Relaxed structures: RuCuAl2

A uniaxial stress strained RuCuAl2 along [100]. Positive strain is tensile. Indices refer to the conventional cell of the ordered crystal (Cmme). The atoms and the rest of the lattice relaxed, so that the only stress is the imposed one.

RuCuAl2 (Cmme), relaxed in r2SCAN (VASP):
{"group": "Cmme", "cell": {"a": 5.069, "b": 8.139, "c": 5.112}, "sites": [["Al", "4b", 0.25, 0, 0.5], ["Al", "4g", 0, 0.25, 0.1834], ["Cu", "4a", 0.25, 0, 0], ["Ru", "4g", 0, 0.25, 0.6862]]}

RuCuAl2 (Cmme), relaxed in vdW-DF-C09 (SIESTA):
{"group": "Cmme", "cell": {"a": 5.083, "b": 8.15, "c": 5.129}, "sites": [["Al", "4b", 0.25, 0, 0.5], ["Al", "4g", 0, 0.25, 0.1827], ["Cu", "4a", 0.25, 0, 0], ["Ru", "4g", 0, 0.25, 0.6871]]}

RuCuAl2 (Cmme), -2.4% uniaxial strain along [100], relaxed in r2SCAN (VASP):
{"group": "Cmme", "cell": {"a": 4.948, "b": 8.188, "c": 5.134}, "sites": [["Al", "4b", 0.25, 0, 0.5], ["Al", "4g", 0, 0.25, 0.1812], ["Cu", "4a", 0.25, 0, 0], ["Ru", "4g", 0, 0.25, 0.6853]]}

RuCuAl2 (Cmme), -2.4% uniaxial strain along [100], relaxed in PBEsol (VASP):
{"group": "Cmme", "cell": {"a": 4.939, "b": 8.178, "c": 5.132}, "sites": [["Al", "4b", 0.25, 0, 0.5], ["Al", "4g", 0, 0.25, 0.1804], ["Cu", "4a", 0.25, 0, 0], ["Ru", "4g", 0, 0.25, 0.6853]]}

RuCuAl2 (Cmme), -2.4% uniaxial strain along [100], relaxed in vdW-DF-C09 (SIESTA):
{"group": "Cmme", "cell": {"a": 4.961, "b": 8.203, "c": 5.148}, "sites": [["Al", "4b", 0.25, 0, 0.5], ["Al", "4g", 0, 0.25, 0.1802], ["Cu", "4a", 0.25, 0, 0], ["Ru", "4g", 0, 0.25, 0.6858]]}

RuCuAl2 (Cmme), -1.2% uniaxial strain along [100], relaxed in r2SCAN (VASP):
{"group": "Cmme", "cell": {"a": 5.009, "b": 8.164, "c": 5.123}, "sites": [["Al", "4b", 0.25, 0, 0.5], ["Al", "4g", 0, 0.25, 0.1824], ["Cu", "4a", 0.25, 0, 0], ["Ru", "4g", 0, 0.25, 0.6858]]}

RuCuAl2 (Cmme), -1.2% uniaxial strain along [100], relaxed in PBEsol (VASP):
{"group": "Cmme", "cell": {"a": 5.0, "b": 8.153, "c": 5.12}, "sites": [["Al", "4b", 0.25, 0, 0.5], ["Al", "4g", 0, 0.25, 0.1816], ["Cu", "4a", 0.25, 0, 0], ["Ru", "4g", 0, 0.25, 0.6858]]}

RuCuAl2 (Cmme), -1.2% uniaxial strain along [100], relaxed in vdW-DF-C09 (SIESTA):
{"group": "Cmme", "cell": {"a": 5.022, "b": 8.176, "c": 5.139}, "sites": [["Al", "4b", 0.25, 0, 0.5], ["Al", "4g", 0, 0.25, 0.1816], ["Cu", "4a", 0.25, 0, 0], ["Ru", "4g", 0, 0.25, 0.6865]]}

RuCuAl2 (Cmme), +1.2% uniaxial strain along [100], relaxed in r2SCAN (VASP):
{"group": "Cmme", "cell": {"a": 5.13, "b": 8.113, "c": 5.102}, "sites": [["Al", "4b", 0.25, 0, 0.5], ["Al", "4g", 0, 0.25, 0.1843], ["Cu", "4a", 0.25, 0, 0], ["Ru", "4g", 0, 0.25, 0.6866]]}

RuCuAl2 (Cmme), +1.2% uniaxial strain along [100], relaxed in PBEsol (VASP):
{"group": "Cmme", "cell": {"a": 5.122, "b": 8.099, "c": 5.099}, "sites": [["Al", "4b", 0.25, 0, 0.5], ["Al", "4g", 0, 0.25, 0.1836], ["Cu", "4a", 0.25, 0, 0], ["Ru", "4g", 0, 0.25, 0.6867]]}

RuCuAl2 (Cmme), +1.2% uniaxial strain along [100], relaxed in vdW-DF-C09 (SIESTA):
{"group": "Cmme", "cell": {"a": 5.144, "b": 8.123, "c": 5.122}, "sites": [["Al", "4b", 0.25, 0, 0.5], ["Al", "4g", 0, 0.25, 0.1837], ["Cu", "4a", 0.25, 0, 0], ["Ru", "4g", 0, 0.25, 0.6876]]}

RuCuAl2 (Cmme), +2.4% uniaxial strain along [100], relaxed in r2SCAN (VASP):
{"group": "Cmme", "cell": {"a": 5.191, "b": 8.085, "c": 5.094}, "sites": [["Al", "4b", 0.25, 0, 0.5], ["Al", "4g", 0, 0.25, 0.185], ["Cu", "4a", 0.25, 0, 0], ["Ru", "4g", 0, 0.25, 0.6869]]}

RuCuAl2 (Cmme), +2.4% uniaxial strain along [100], relaxed in PBEsol (VASP):
{"group": "Cmme", "cell": {"a": 5.182, "b": 8.07, "c": 5.091}, "sites": [["Al", "4b", 0.25, 0, 0.5], ["Al", "4g", 0, 0.25, 0.1845], ["Cu", "4a", 0.25, 0, 0], ["Ru", "4g", 0, 0.25, 0.6871]]}

RuCuAl2 (Cmme), +2.4% uniaxial strain along [100], relaxed in vdW-DF-C09 (SIESTA):
{"group": "Cmme", "cell": {"a": 5.205, "b": 8.093, "c": 5.115}, "sites": [["Al", "4b", 0.25, 0, 0.5], ["Al", "4g", 0, 0.25, 0.1846], ["Cu", "4a", 0.25, 0, 0], ["Ru", "4g", 0, 0.25, 0.688]]}

RuCuAl2 (Cmme), +2.4% uniaxial strain along [100], other dimensions held, relaxed in r2SCAN (VASP):
{"group": "Cmme", "cell": {"a": 5.191, "b": 8.139, "c": 5.112}, "sites": [["Al", "4b", 0.25, 0, 0.5], ["Al", "4g", 0, 0.25, 0.1844], ["Cu", "4a", 0.25, 0, 0], ["Ru", "4g", 0, 0.25, 0.6864]]}

RuCuAl2 (Cmme), +2.4% uniaxial strain along [100], other dimensions held, relaxed in PBEsol (VASP):
{"group": "Cmme", "cell": {"a": 5.182, "b": 8.127, "c": 5.109}, "sites": [["Al", "4b", 0.25, 0, 0.5], ["Al", "4g", 0, 0.25, 0.1838], ["Cu", "4a", 0.25, 0, 0], ["Ru", "4g", 0, 0.25, 0.6865]]}

RuCuAl2 (Cmme), +2.4% uniaxial strain along [100], other dimensions held, relaxed in vdW-DF-C09 (SIESTA):
{"group": "Cmme", "cell": {"a": 5.205, "b": 8.15, "c": 5.129}, "sites": [["Al", "4b", 0.25, 0, 0.5], ["Al", "4g", 0, 0.25, 0.1839], ["Cu", "4a", 0.25, 0, 0], ["Ru", "4g", 0, 0.25, 0.6875]]}
